Trigonal Y8SnSb3Te4 from first principles

The starting structure is a calculated one from the Alexandria database (agm004717602).

How was it computed?
Structure relaxed by r2SCAN in our DFT code. Relaxed separately: PBEsol (our DFT code), the machine-learned potential MACE-MPA-0 and the hybrid HSE06 (our DFT code).

Computing times, on virtual CPUs of a shared AMD EPYC server
Method | k-points | One run
r2SCAN (our DFT code) | 5×5×5 | 52 s on 2 CPUs
r2SCAN (VASP) | 5×5×5 | not given
PBEsol (our DFT code) | 5×5×5 | 70 s on 1 CPU
r2SCAN+rVV10 (our DFT code) | 5×5×5 | 38 s on 2 CPUs
TM (VASP) | 5×5×5 | not given
HSE06 (our DFT code) | 5×5×5 | 50 s on 16 CPUs
MACE-MPA-0 | n/a | under 1 s on 1 CPU
One run is the wall time to compute the 16-atom cell from scratch, at fixed geometry with those k-points, plus any analysis of its bands, orbitals and charges, which differs between methods.

HSE06 tends to make a metal's bands too wide and its moments too large, so a GGA is often nearer to measurement. The density of states is a broadened average over interpolated bands, and can be 20% or more from the value at the Fermi level itself. The k-mesh alone can make changes of about 3% in the density of states, so its trend here is hardly resolved.

Where are the atoms?
The crystal is trigonal (R-3m). Its primitive cell in fractional coordinates:
a, b, c = 8.776, 8.776, 8.776 Å; α, β, γ = 59.93°, 59.93°, 59.93°
Y 0.2542 0.2542 0.2542
Y 0.7458 0.7458 0.7458
Y 0.2438 0.7488 0.2438
Y 0.7562 0.2512 0.7562
Y 0.2438 0.2438 0.7488
Y 0.7562 0.7562 0.2512
Y 0.7488 0.2438 0.2438
Y 0.2512 0.7562 0.7562
Sn 0 0 0
Sb 0.5 0.5 0
Sb 0 0.5 0.5
Sb 0.5 0 0.5
Te 0.5 0.5 0.5
Te 0 0 0.5
Te 0.5 0 0
Te 0 0.5 0

What does the calculation predict?
Property | r2SCAN | PBEsol | MACE-MPA-0 | HSE06
Formation energy (eV/atom) | −1.485 | −1.298 | −1.263 | −1.473
Bulk modulus (GPa) | n/a | 64 | 55 | 62
Density of states within 0.4 eV of E_F (states/eV per atom) | 0.35 | 0.35 | n/a | 0.30
Shear modulus (GPa) | n/a | 37 | 32 | 38

What is known of its stability?
At 0 K, PBEsol finds no imaginary vibration at the zone centre.